Relaxed structures: Sr2Cu3ZnSn4

One point defect at a time was put into Sr2Cu3ZnSn4: Sn vacancy (site 1 of 3); Zn-on-Sn antisite (site 3 of 3). The perfect cell has 30 atoms. Its lattice was held, and the atoms relaxed.

Sr2Cu3ZnSn4 (P-4m2), relaxed in r2SCAN:
{"group": "P-4m2", "cell": {"a": 4.498, "c": 11.115}, "sites": [["Cu", "1a", 0, 0, 0], ["Cu", "2g", 0, 0.5, 0.6341], ["Sn", "1c", 0.5, 0.5, 0.5], ["Sn", "1d", 0, 0, 0.5], ["Sn", "2g", 0, 0.5, 0.8674], ["Sr", "2g", 0, 0.5, 0.2446], ["Zn", "1b", 0.5, 0.5, 0]]}

Sr2Cu3ZnSn4 (P-4m2), relaxed in PBEsol:
{"group": "P-4m2", "cell": {"a": 4.465, "c": 10.984}, "sites": [["Cu", "1a", 0, 0, 0], ["Cu", "2g", 0, 0.5, 0.6341], ["Sn", "1c", 0.5, 0.5, 0.5], ["Sn", "1d", 0, 0, 0.5], ["Sn", "2g", 0, 0.5, 0.8672], ["Sr", "2g", 0, 0.5, 0.2443], ["Zn", "1b", 0.5, 0.5, 0]]}

A neutral Sn vacancy (site 1 of 3) in Sr2Cu3ZnSn4 (P-4m2), 30-atom cell, relaxed in r2SCAN:
{"group": "C222", "cell": {"a": 6.361, "b": 19.082, "c": 11.115}, "sites": [["Cu", "2b", 0, 0.5, 0], ["Cu", "4g", 0, 0.1642, 0], ["Cu", "4k", 0.25, 0.25, 0.3657], ["Cu", "8l", 0.2359, 0.4142, 0.6301], ["Sn", "2c", 0, 0.5, 0.5], ["Sn", "4h", 0, 0.1612, 0.5], ["Sn", "4h", 0, 0.3273, 0.5], ["Sn", "4k", 0.25, 0.25, 0.1307], ["Sn", "8l", 0.2486, 0.0823, 0.8635], ["Sr", "4k", 0.25, 0.25, 0.7564], ["Sr", "8l", 0.25, 0.4169, 0.253], ["Zn", "2a", 0, 0, 0], ["Zn", "4g", 0, 0.3362, 0]]}

A neutral Sn vacancy (site 1 of 3) in Sr2Cu3ZnSn4 (P-4m2), 30-atom cell, relaxed in PBEsol:
{"group": "C222", "cell": {"a": 6.315, "b": 18.944, "c": 10.984}, "sites": [["Cu", "2b", 0, 0.5, 0], ["Cu", "4g", 0, 0.1641, 0], ["Cu", "4k", 0.25, 0.25, 0.3658], ["Cu", "8l", 0.2375, 0.4149, 0.6298], ["Sn", "2c", 0, 0.5, 0.5], ["Sn", "4h", 0, 0.161, 0.5], ["Sn", "4h", 0, 0.3277, 0.5], ["Sn", "4k", 0.25, 0.25, 0.1307], ["Sn", "8l", 0.2484, 0.0822, 0.8631], ["Sr", "4k", 0.25, 0.25, 0.7566], ["Sr", "8l", 0.2497, 0.4168, 0.2521], ["Zn", "2a", 0, 0, 0], ["Zn", "4g", 0, 0.3363, 0]]}

A neutral Zn-on-Sn antisite (site 3 of 3) in Sr2Cu3ZnSn4 (P-4m2), 30-atom cell, relaxed in r2SCAN:
30
Lattice="4.4976 -4.4976 0 -4.4976 -8.9951 0 0 0 -11.1152" pbc="T T T"
Zn 2.249 -6.746 -11.09
Cu 0 -4.498 -11.081
Sn -2.249 -8.995 -9.737
Sn -2.262 -4.526 -9.65
Sn 2.262 -4.47 -9.65
Sr 0.019 -6.732 -8.421
Sr -0.019 -2.263 -8.421
Sr 0 -11.244 -8.347
Cu -2.249 -8.995 -7.092
Cu 2.242 -9.001 -7.043
Cu 2.255 -4.492 -7.043
Sn -0.007 -8.984 -5.545
Sn -2.236 -6.752 -5.541
Sn 2.249 -6.746 -5.535
Sn 0 -4.498 -5.536
Sn 2.236 -2.243 -5.541
Sn 0.007 -0.011 -5.545
Cu 0 -11.244 -4.075
Cu 0.003 -6.747 -4.014
Cu -0.003 -2.248 -4.014
Sr -2.249 -8.995 -2.708
Sr -2.235 -4.488 -2.671
Sr 2.235 -4.508 -2.671
Zn 0 -11.244 -1.623
Sn -0.072 -6.821 -1.383
Sn 0.072 -2.174 -1.383
Zn -1.986 -11.271 -0.078
Zn -2.512 -6.719 -0.078
Cu -0.032 -13.251 -0.048
Cu 0.032 -9.236 -0.048

A neutral Zn-on-Sn antisite (site 3 of 3) in Sr2Cu3ZnSn4 (P-4m2), 30-atom cell, relaxed in PBEsol:
30
Lattice="4.4653 -4.4653 0 -4.4652 -8.9305 0 0 0 -10.9841" pbc="T T T"
Zn 2.233 -6.698 -10.96
Cu 0 -4.465 -10.952
Sn -2.233 -8.931 -9.623
Sn -2.244 -4.495 -9.533
Sn 2.244 -4.436 -9.533
Sr 0.021 -6.684 -8.325
Sr -0.021 -2.247 -8.325
Sr 0 -11.163 -8.243
Cu -2.233 -8.931 -7.015
Cu -2.233 -4.465 -6.958
Cu 2.233 -4.465 -6.958
Sn -0.006 -8.915 -5.485
Sn -2.216 -6.703 -5.481
Sn 2.233 -6.698 -5.46
Sn 0 -4.465 -5.461
Sn 2.216 -2.228 -5.481
Sn 0.007 -0.015 -5.485
Cu 0 -11.163 -4.05
Cu 0 -6.7 -3.951
Cu 0 -2.23 -3.951
Sr -2.233 -8.931 -2.682
Sr -2.218 -4.453 -2.634
Sr 2.218 -4.478 -2.634
Zn 0 -11.163 -1.644
Sn -0.085 -6.781 -1.345
Sn 0.085 -2.15 -1.345
Cu -0.031 -13.142 -0.051
Zn -1.937 -11.189 -0.082
Cu 0.032 -9.185 -0.051
Zn -2.528 -6.672 -0.082
